Relaxed structures: Ga2BAs3

One point defect at a time was put into Ga2BAs3: As vacancy (next to 1 B); As vacancy (next to 2 B and 2 Ga); B interstitial. The perfect cell has 30 atoms. Its lattice was held, and the atoms relaxed.

Ga2BAs3 (Cm), relaxed in PBE (GPAW):
{"group": "Cm", "cell": {"a": 6.707, "b": 11.52, "c": 3.821, "beta": 124.72}, "sites": [["As", "2a", 0.2989, 0, 0.2988], ["As", "4b", 0.222, 0.3503, 0.2221], ["B", "2a", 0.007, 0.5, 0.0068], ["Ga", "4b", 0.0001, 0.1621, 0.0001]]}

A neutral As vacancy (next to 1 B) in Ga2BAs3 (Cm), 30-atom cell, relaxed in PBE (GPAW):
29
Lattice="-5.731 -2.7563 -5.7599 -5.731 -2.7563 5.7599 -7.6413 5.5127 0" pbc="T T T"
As -7.703 -1.234 -3.999
Ga -5.749 -2.754 -3.837
Ga -15.315 -0.24 -2.076
Ga -11.521 -0.033 -1.854
Ga -7.607 -0.015 -1.829
Ga -3.805 0.036 -1.847
As -9.485 -4.031 -1.723
As -13.462 1.462 -1.714
As -9.56 1.494 -1.713
As -5.722 1.57 -1.736
B -9.564 2.985 -0.343
B -9.504 -2.819 0.003
As -15.302 -1.68 0.021
As -3.813 -1.649 0.012
B -13.359 2.673 0.018
B -5.774 2.681 0.03
As -7.684 3.898 0
B -13.39 -2.802 0.051
As -11.392 -1.643 0.061
As -7.642 -1.649 0.077
As -9.491 -4.006 1.75
As -13.119 1.477 1.73
As -5.982 1.481 1.735
Ga -15.147 0.007 1.847
Ga -3.945 0.007 1.913
Ga -10.889 0.13 1.909
Ga -8.167 0.108 1.912
Ga -5.716 -2.707 3.837
As -7.636 -1.172 4.04

A neutral As vacancy (next to 2 B and 2 Ga) in Ga2BAs3 (Cm), 30-atom cell, spin-polarized, relaxed in PBE (GPAW):
29
Lattice="-5.731 -2.7563 -5.7599 -5.731 -2.7563 5.7599 -7.6413 5.5127 0" pbc="T T T"
Ga -13.392 2.535 -4.344
As -7.557 -1.219 -4.037
Ga -3.78 0.015 -1.929
Ga -15.299 0.071 -1.857
Ga -11.489 0.062 -1.852
Ga -7.628 0.014 -1.84
As -13.393 1.604 -1.828
As -9.64 -4.008 -1.683
As -9.547 1.614 -1.719
As -5.708 1.601 -1.717
B -13.284 -2.777 0
B -9.541 -2.778 0
B -5.837 -2.791 0
As -7.682 -1.651 0
As -15.107 -1.618 0
As -11.411 -1.61 0
As -3.999 -1.608 0
B -10.103 2.515 0
B -5.166 2.497 0
As -9.64 -4.008 1.683
As -9.547 1.614 1.719
As -5.708 1.601 1.717
Ga -7.628 0.014 1.84
As -13.393 1.604 1.828
Ga -3.78 0.015 1.929
Ga -15.299 0.071 1.857
Ga -11.489 0.062 1.852
As -7.557 -1.219 4.037
Ga -13.392 2.535 4.344

A neutral B interstitial in Ga2BAs3 (Cm), 30-atom cell, relaxed in PBE (GPAW):
31
Lattice="-5.731 -2.7563 -5.7599 -5.731 -2.7563 5.7599 -7.6413 5.5127 0" pbc="T T T"
As -7.613 -1.332 -4.126
Ga -13.359 2.654 -3.918
Ga -7.563 -0.14 -1.949
Ga -3.764 -0.071 -1.878
As -9.375 1.501 -1.88
Ga -15.277 0.003 -1.768
Ga -11.426 0.104 -1.77
As -9.519 -3.939 -1.707
As -5.679 1.431 -1.704
As -13.397 1.557 -1.685
B -8.893 2.835 -0.446
As -7.226 3.888 -0.094
B -13.298 -2.824 -0.032
B -9.611 -2.779 0.028
B -5.97 -2.769 0.034
As -15.148 -1.719 -0.016
As -11.464 -1.652 0.011
As -7.785 -1.63 0.023
B -5.502 2.675 -0.029
As -4.219 -1.584 0.072
B -10.206 2.865 0.45
As -9.582 -4.024 1.716
As -13.435 1.519 1.717
Ga -15.304 -0.029 1.769
Ga -7.689 0.102 1.835
As -5.748 1.639 1.783
Ga -11.571 -0.083 1.933
Ga -3.902 0.055 1.921
As -9.738 1.527 1.887
Ga -5.672 -2.72 3.832
As -7.615 -1.232 3.991
